Relaxed structures: Zn3SSe2

A uniaxial stress strained Zn3SSe2 along [001]. Positive strain is tensile. The atoms and the rest of the lattice relaxed, so that the only stress is the imposed one.

Zn3SSe2 (I-4m2), relaxed in PBE (CP2K):
{"group": "I-4m2", "cell": {"a": 3.999, "c": 16.953}, "sites": [["S", "2d", 0, 0.5, 0.75], ["Se", "4f", 0, 0.5, 0.0866], ["Zn", "2a", 0, 0, 0], ["Zn", "4e", 0, 0, 0.3266]]}

Zn3SSe2 (I-4m2), -1% uniaxial strain along [001], relaxed in PBEsol (VASP):
{"group": "I-4m2", "cell": {"a": 3.937, "c": 16.457}, "sites": [["S", "2d", 0, 0.5, 0.75], ["Se", "4f", 0, 0.5, 0.0863], ["Zn", "2a", 0, 0, 0], ["Zn", "4e", 0, 0, 0.3273]]}

Zn3SSe2 (I-4m2), -2% uniaxial strain along [001], relaxed in PBEsol (VASP):
{"group": "I-4m2", "cell": {"a": 3.952, "c": 16.291}, "sites": [["S", "2d", 0, 0.5, 0.75], ["Se", "4f", 0, 0.5, 0.0863], ["Zn", "2a", 0, 0, 0], ["Zn", "4e", 0, 0, 0.3272]]}

Zn3SSe2 (I-4m2), -3% uniaxial strain along [001], relaxed in PBEsol (VASP):
{"group": "I-4m2", "cell": {"a": 3.967, "c": 16.125}, "sites": [["S", "2d", 0, 0.5, 0.75], ["Se", "4f", 0, 0.5, 0.0864], ["Zn", "2a", 0, 0, 0], ["Zn", "4e", 0, 0, 0.3271]]}

Zn3SSe2 (I-4m2), -3% uniaxial strain along [001], relaxed in r2SCAN (GPAW):
{"group": "I-4m2", "cell": {"a": 3.977, "c": 16.162}, "sites": [["S", "2d", 0, 0.5, 0.75], ["Se", "4f", 0, 0.5, 0.0863], ["Zn", "2a", 0, 0, 0], ["Zn", "4e", 0, 0, 0.3273]]}

Zn3SSe2 (I-4m2), -3% uniaxial strain along [001], relaxed in PBE (CP2K):
{"group": "I-4m2", "cell": {"a": 4.044, "c": 16.443}, "sites": [["S", "2d", 0, 0.5, 0.75], ["Se", "4f", 0, 0.5, 0.0866], ["Zn", "2a", 0, 0, 0], ["Zn", "4e", 0, 0, 0.3266]]}

Zn3SSe2 (I-4m2), -3% uniaxial strain along [001], other dimensions held, relaxed in PBEsol (VASP):
{"group": "I-4m2", "cell": {"a": 3.922, "c": 16.125}, "sites": [["S", "2d", 0, 0.5, 0.75], ["Se", "4f", 0, 0.5, 0.0864], ["Zn", "2a", 0, 0, 0], ["Zn", "4e", 0, 0, 0.3271]]}
